Relaxed structures: Pb2O3

In Pb2O3, every Pb atom was replaced by Si, Ge or Sn. Each began in the structure of Pb2O3, and the atoms and the lattice relaxed within its symmetry.

Pb2O3 (Cmcm), relaxed in rev-vdW-DF2 (VASP):
{"group": "Cmcm", "cell": {"a": 3.379, "b": 11.154, "c": 8.202}, "sites": [["O", "4c", 0, 0.0773, 0.75], ["O", "8f", 0, 0.3719, 0.5384], ["Pb", "4a", 0, 0, 0], ["Pb", "4c", 0, 0.2692, 0.25]]}

Si2O3 (Cmcm), relaxed in rev-vdW-DF2 (VASP):
{"group": "Cmcm", "cell": {"a": 2.631, "b": 11.639, "c": 7.039}, "sites": [["O", "4c", 0, 0.0135, 0.75], ["O", "8f", 0, 0.3954, 0.0047], ["Si", "4a", 0, 0, 0], ["Si", "4c", 0, 0.3388, 0.25]]}

Sn2O3 (Cmcm), relaxed in rev-vdW-DF2 (VASP):
{"group": "Cmcm", "cell": {"a": 3.212, "b": 11.15, "c": 8.064}, "sites": [["O", "4c", 0, 0.0629, 0.75], ["O", "8f", 0, 0.3789, 0.5211], ["Sn", "4a", 0, 0, 0], ["Sn", "4c", 0, 0.2891, 0.25]]}

Sn2O3 (Cmcm), held on the lattice of Pb2O3, relaxed in rev-vdW-DF2 (VASP):
{"group": "Cmcm", "cell": {"a": 3.379, "b": 11.154, "c": 8.202}, "sites": [["O", "4c", 0, 0.0621, 0.75], ["O", "8f", 0, 0.3814, 0.5126], ["Sn", "4a", 0, 0, 0], ["Sn", "4c", 0, 0.2957, 0.25]]}
